Relaxed structures: Hf2SnS3Se3

Biaxial strain was applied to a sheet of Hf2SnS3Se3 in its plane. Positive strain is tensile. Only the atoms relaxed in the strained cells.

A sheet of Hf2SnS3Se3, relaxed in r2SCAN (VASP):
9
Lattice="-0.7043 3.6543 0 -9.1393 -3.6564 0 0 0 16.3516" pbc="T T F"
Se -7.726 0.406 6.521
Se -4.142 -0.798 6.622
S -1.458 1.614 6.801
Hf -6.31 -1.216 8.115
Sn -9.836 -0.001 8.169
Hf -3.543 1.212 8.271
S -5.691 0.798 9.538
S -8.382 -1.615 9.575
Se -2.128 -0.41 9.837

A sheet of Hf2SnS3Se3, -3% biaxial strain in its plane, relaxed in r2SCAN (VASP):
9
Lattice="-0.6828 3.5431 0 -8.8672 -3.5463 0 0 0 16.3516" pbc="T T F"
Se -7.508 0.39 6.453
Se -3.996 -0.77 6.585
S -1.411 1.565 6.768
Hf -6.129 -1.181 8.078
Sn -9.544 -0.002 8.185
Hf -3.431 1.176 8.289
S -8.124 -1.566 9.62
S -5.543 0.769 9.565
Se -2.064 -0.398 9.905

A sheet of Hf2SnS3Se3, -3% biaxial strain in its plane, relaxed in PBE (VASP):
9
Lattice="-0.6855 3.5571 0 -8.9033 -3.5605 0 0 0 16.3516" pbc="T T F"
Se -7.527 0.394 6.411
Se -3.991 -0.769 6.578
S -1.44 1.567 6.761
Hf -6.148 -1.185 8.055
Sn -9.581 -0.002 8.177
Hf -3.454 1.179 8.325
S -8.142 -1.569 9.624
S -5.586 0.768 9.572
Se -2.075 -0.4 9.946

A sheet of Hf2SnS3Se3, -1.5% biaxial strain in its plane, relaxed in r2SCAN (VASP):
9
Lattice="-0.6934 3.5979 0 -9.0043 -3.6011 0 0 0 16.3516" pbc="T T F"
Se -7.618 0.398 6.487
Se -4.069 -0.784 6.604
S -1.434 1.589 6.785
Hf -6.22 -1.199 8.095
Sn -9.692 -0.002 8.177
Hf -3.488 1.194 8.281
S -8.254 -1.591 9.598
S -5.618 0.783 9.552
Se -2.096 -0.404 9.871

A sheet of Hf2SnS3Se3, -1.5% biaxial strain in its plane, relaxed in PBE (VASP):
9
Lattice="-0.6961 3.6121 0 -9.041 -3.6156 0 0 0 16.3516" pbc="T T F"
Se -7.635 0.402 6.447
Se -4.066 -0.784 6.596
S -1.465 1.591 6.775
Hf -6.239 -1.202 8.077
Sn -9.729 -0.002 8.167
Hf -3.511 1.196 8.315
S -8.273 -1.594 9.602
S -5.659 0.782 9.561
Se -2.108 -0.406 9.91

A sheet of Hf2SnS3Se3, +1.5% biaxial strain in its plane, relaxed in r2SCAN (VASP):
9
Lattice="-0.7145 3.7075 0 -9.2786 -3.7108 0 0 0 16.3516" pbc="T T F"
Se -4.218 -0.813 6.64
Se -7.838 0.412 6.554
S -1.479 1.638 6.818
Hf -6.405 -1.234 8.132
Sn -9.986 -0.002 8.165
Hf -3.601 1.229 8.261
S -5.766 0.811 9.523
S -8.51 -1.64 9.555
Se -2.162 -0.417 9.803

A sheet of Hf2SnS3Se3, +1.5% biaxial strain in its plane, relaxed in PBE (VASP):
9
Lattice="-0.7174 3.7221 0 -9.3164 -3.7257 0 0 0 16.3516" pbc="T T F"
Se -7.852 0.417 6.518
Se -4.219 -0.813 6.632
S -1.511 1.639 6.808
Hf -6.423 -1.238 8.117
Sn -10.023 -0.002 8.151
Hf -3.626 1.231 8.295
S -5.806 0.811 9.534
S -8.531 -1.644 9.557
Se -2.177 -0.42 9.837

A sheet of Hf2SnS3Se3, +3% biaxial strain in its plane, relaxed in r2SCAN (VASP):
9
Lattice="-0.7251 3.7623 0 -9.4157 -3.7656 0 0 0 16.3516" pbc="T T F"
Se -7.95 0.419 6.588
Se -4.292 -0.827 6.659
S -1.501 1.662 6.837
Hf -6.498 -1.252 8.147
Sn -10.133 -0.002 8.161
Hf -3.657 1.246 8.251
S -8.636 -1.664 9.533
S -5.84 0.825 9.504
Se -2.197 -0.423 9.769

A sheet of Hf2SnS3Se3, +3% biaxial strain in its plane, relaxed in PBE (VASP):
9
Lattice="-0.728 3.7771 0 -9.4541 -3.7808 0 0 0 16.3516" pbc="T T F"
Se -4.297 -0.828 6.65
Se -7.962 0.424 6.554
S -1.532 1.663 6.826
Hf -6.516 -1.256 8.138
Sn -10.17 -0.001 8.146
Hf -3.683 1.249 8.283
S -8.658 -1.669 9.535
S -5.878 0.826 9.519
Se -2.214 -0.427 9.799
